Relaxed structures: HfSn4S10

The amount of Sb in HfSn4S10 was varied, by putting it in place of one S atom (site 3 of 5) in cells of 45 and 15 atoms. In each cell the atoms and the lattice relaxed.

Sb substituting for S (site 3 of 5) in HfSn4S10 (P-3m1), 3.33% Sb, spin-polarized, relaxed in PBE+D3(BJ) (VASP):
{"group": "P31m", "cell": {"a": 6.338, "c": 29.174}, "sites": [["Hf", "3c", 0, 0.6665, 0.4979], ["S", "1a", 0, 0, 0.1525], ["S", "1a", 0, 0, 0.3512], ["S", "1a", 0, 0, 0.5469], ["S", "1a", 0, 0, 0.9526], ["S", "2b", "1/3", "2/3", 0.1524], ["S", "2b", "1/3", "2/3", 0.3512], ["S", "2b", "1/3", "2/3", 0.5466], ["S", "2b", "1/3", "2/3", 0.7489], ["S", "2b", "1/3", "2/3", 0.953], ["S", "3c", 0, 0.3332, 0.4489], ["S", "3c", 0, 0.3332, 0.0509], ["S", "3c", 0, 0.3333, 0.2497], ["S", "3c", 0, 0.3355, 0.8509], ["S", "3c", 0, 0.3389, 0.6444], ["Sb", "1a", 0, 0, 0.7642], ["Sn", "3c", 0, 0.6643, 0.6956], ["Sn", "3c", 0, 0.6666, 0.9022], ["Sn", "3c", 0, 0.6667, 0.3005], ["Sn", "3c", 0, 0.6667, 0.1017]]}

Sb substituting for S (site 3 of 5) in HfSn4S10 (P-3m1), 10% Sb, relaxed in PBE+D3(BJ) (VASP):
15
Lattice="1.8221 -3.156 0 1.8221 3.156 0 0 0 29.8416" pbc="T T T"
S 1.822 -1.052 1.238
Sn 0 0 2.722
S 1.822 1.052 4.237
Sb 1.822 -1.052 7.15
Sn 0 0 9.364
S 1.822 1.052 10.861
S 1.822 -1.052 13.688
Hf 0 0 15.125
S 1.822 1.052 16.558
S 1.822 -1.052 19.414
Sn 0 0 20.899
S 1.822 1.052 22.386
S 1.822 -1.052 25.237
Sn 0 0 26.723
S 1.822 1.052 28.21
